Relaxed structures: InGa4Al3N8

In InGa4Al3N8, one Al atom in 9 (site 3 of 3) was replaced by B or Mg. All runs used one cell of 48 atoms, in which the atoms and the lattice relaxed.

InGa4Al3N8 (Cm), relaxed in r2SCAN:
{"group": "Cm", "cell": {"a": 11.752, "b": 3.192, "c": 11.094, "beta": 117.94}, "sites": [["Al", "2a", 0.2471, 0.5, 0.2054], ["Al", "2a", 0.2551, 0, 0.9653], ["Al", "2a", 0.4975, 0.5, 0.1646], ["Ga", "2a", 0.0043, 0.5, 0.9276], ["Ga", "2a", 0.2403, 0, 0.449], ["Ga", "2a", 0.2554, 0.5, 0.7136], ["Ga", "2a", 0.494, 0, 0.4058], ["In", "2a", 0.0014, 0, 0.666], ["N", "2a", 0.1828, 0, 0.251], ["N", "2a", 0.1844, 0.5, 0.511], ["N", "2a", 0.1951, 0.5, 0.0146], ["N", "2a", 0.2049, 0, 0.776], ["N", "2a", 0.4244, 0, 0.5301], ["N", "2a", 0.4326, 0.5, 0.2918], ["N", "2a", 0.4394, 0, 0.0607], ["N", "2a", 0.4412, 0.5, 0.8175]]}

B substituting for Al (site 3 of 3) in InGa4Al3N8 (Cm), 1 in 9, relaxed in r2SCAN:
48
Lattice="5.8358 -4.7518 -0.0026 5.8358 4.7518 -0.0026 0.6841 4.7518 9.7424" pbc="T T T"
Al 2.671 -1.584 0.334
Al 8.498 -0.037 0.296
Al 2.662 1.621 0.298
Ga 5.418 -3.131 0.658
Ga 5.418 -0.037 0.658
Ga 5.418 3.168 0.708
N 5.568 -1.584 1.783
N 5.593 1.554 1.751
N 5.593 4.782 1.751
N 8.129 -0.005 2.156
N 2.293 1.589 2.158
N 8.113 3.168 2.177
Ga 7.213 -1.584 2.781
Ga 7.217 1.574 2.787
Ga 7.217 4.762 2.787
In 9.941 0.014 3.25
In 4.105 1.57 3.252
In 9.917 3.168 3.255
N 4.268 -0.016 4.615
N 10.103 1.6 4.613
N 4.332 3.168 4.587
N 7.003 -1.584 4.753
N 7 1.572 4.762
N 7 4.764 4.762
Ga 6.02 -0.007 5.369
Ga 6.07 3.168 5.407
Ga 6.02 6.343 5.369
Ga 8.649 1.596 5.845
Ga 2.85 3.168 5.779
Ga 8.649 4.74 5.845
N 3.008 1.601 6.91
N 3.008 4.734 6.91
N 8.636 3.168 7.047
N 5.673 -0.014 7.297
N 5.673 6.35 7.297
N 5.864 3.168 7.377
Al 4.748 1.598 7.752
Al 10.487 3.168 7.76
Al 4.748 4.737 7.752
Al 7.405 0.032 8.122
B 7.394 3.168 8.12
Al 7.405 6.304 8.122
N 7.521 1.763 9.025
N 7.521 4.572 9.025
N 7.535 7.92 9.143
N 10.178 3.168 9.609
N 4.298 4.758 9.592
N 10.133 6.33 9.589

B substituting for Al (site 3 of 3) in InGa4Al3N8 (Cm), 1 in 9, relaxed in PBEsol:
48
Lattice="5.8386 -4.7536 -0.0005 5.8386 4.7536 -0.0005 0.6879 4.7536 9.7355" pbc="T T T"
Al 2.674 -1.585 0.336
Al 8.498 -0.038 0.299
Al 2.66 1.622 0.3
Ga 5.422 -3.132 0.659
Ga 5.422 -0.037 0.659
Ga 5.42 3.169 0.71
N 5.571 -1.585 1.786
N 5.595 1.554 1.753
N 5.595 4.784 1.753
N 8.134 -0.005 2.163
N 2.295 1.59 2.164
N 8.117 3.169 2.185
Ga 7.217 -1.585 2.786
Ga 7.22 1.574 2.792
Ga 7.22 4.764 2.792
In 9.946 0.014 3.25
In 4.107 1.57 3.251
In 9.923 3.169 3.256
N 4.27 -0.016 4.611
N 10.109 1.601 4.611
N 4.336 3.169 4.58
N 7.009 -1.585 4.755
N 7.006 1.573 4.763
N 7.006 4.765 4.763
Ga 6.024 -0.006 5.364
Ga 6.074 3.169 5.403
Ga 6.024 6.344 5.364
Ga 8.654 1.598 5.844
Ga 2.854 3.169 5.774
Ga 8.654 4.74 5.844
N 3.014 1.602 6.904
N 3.014 4.736 6.904
N 8.636 3.169 7.048
N 5.677 -0.013 7.291
N 5.677 6.351 7.291
N 5.886 3.169 7.373
Al 4.757 1.604 7.745
Al 4.757 4.734 7.745
Al 10.493 3.169 7.753
Al 7.41 0.035 8.12
B 7.397 3.169 8.116
Al 7.41 6.303 8.12
N 7.525 1.774 9.016
N 7.525 4.564 9.016
N 7.543 7.923 9.139
N 10.188 3.169 9.607
N 4.304 4.762 9.588
N 10.143 6.33 9.588

Mg substituting for Al (site 3 of 3) in InGa4Al3N8 (Cm), 1 in 9, spin-polarized, relaxed in r2SCAN:
48
Lattice="5.9018 -4.7958 -0.0009 5.9018 4.7958 -0.0009 0.6946 4.7958 9.8263" pbc="T T T"
Al 2.715 -1.599 0.332
Al 8.607 0.016 0.34
Al 2.706 1.582 0.341
Ga 5.487 -3.206 0.702
Ga 5.487 0.009 0.702
Ga 5.474 3.197 0.696
N 5.653 -1.599 1.796
N 5.643 1.612 1.807
N 5.643 4.782 1.807
N 8.219 0.001 2.215
N 2.317 1.597 2.215
N 8.225 3.197 2.202
Ga 7.296 -1.599 2.819
Ga 7.293 1.603 2.814
Ga 7.293 4.792 2.814
In 10.043 -0.006 3.264
In 4.141 1.605 3.265
In 10.054 3.197 3.269
N 4.358 0.012 4.603
N 10.26 1.586 4.602
N 4.331 3.197 4.608
N 7.076 -1.599 4.809
N 7.075 1.604 4.801
N 7.075 4.79 4.801
Ga 6.103 0.005 5.427
Ga 6.079 3.197 5.432
Ga 6.103 6.39 5.427
Ga 8.78 1.604 5.832
Ga 8.78 4.791 5.832
Ga 2.877 3.197 5.855
N 2.991 1.586 6.95
N 9.024 3.197 6.862
N 2.991 4.808 6.95
N 5.618 3.197 7.303
N 5.751 0.007 7.358
N 5.751 6.387 7.358
Al 4.737 1.605 7.802
Al 10.667 3.197 7.794
Al 4.737 4.79 7.802
Mg 7.48 3.197 8.214
Al 1.574 4.794 8.221
Al 7.476 6.396 8.22
N 7.632 7.993 9.227
N 7.646 1.487 9.306
N 7.646 4.908 9.306
N 10.269 3.197 9.679
N 4.386 4.792 9.689
N 10.288 6.398 9.688

Mg substituting for Al (site 3 of 3) in InGa4Al3N8 (Cm), 1 in 9, spin-polarized, relaxed in PBEsol:
48
Lattice="5.9033 -4.7986 -0.0016 5.9033 4.7986 -0.0016 0.6936 4.7986 9.8235" pbc="T T T"
Al 2.716 -1.6 0.333
Al 8.612 0.015 0.342
Al 2.709 1.584 0.343
Ga 5.487 -3.208 0.704
Ga 5.487 0.009 0.704
Ga 5.476 3.199 0.697
N 5.653 -1.6 1.798
N 5.643 1.613 1.808
N 5.643 4.785 1.808
N 8.219 0.001 2.218
N 2.316 1.599 2.22
N 8.225 3.199 2.205
Ga 7.297 -1.6 2.823
Ga 7.295 1.603 2.818
Ga 7.295 4.795 2.818
In 10.044 -0.007 3.263
In 4.141 1.606 3.265
In 10.055 3.199 3.267
N 4.359 0.012 4.595
N 10.262 1.588 4.593
N 4.332 3.199 4.602
N 7.078 -1.6 4.808
N 7.077 1.605 4.799
N 7.077 4.793 4.799
Ga 6.103 0.004 5.421
Ga 6.081 3.199 5.426
Ga 6.103 6.394 5.421
Ga 8.782 1.606 5.825
Ga 8.782 4.792 5.825
Ga 2.878 3.199 5.85
N 2.991 1.587 6.943
N 9.024 3.199 6.857
N 2.991 4.811 6.943
N 5.62 3.199 7.297
N 5.751 0.008 7.351
N 5.751 6.39 7.351
Al 4.738 1.604 7.797
Al 10.669 3.199 7.788
Al 4.738 4.794 7.797
Mg 7.481 3.199 8.208
Al 1.573 4.797 8.216
Al 7.477 6.399 8.215
N 7.631 7.998 9.225
N 7.645 1.489 9.305
N 7.645 4.909 9.305
N 10.273 3.199 9.677
N 4.388 4.795 9.688
N 10.291 6.402 9.686
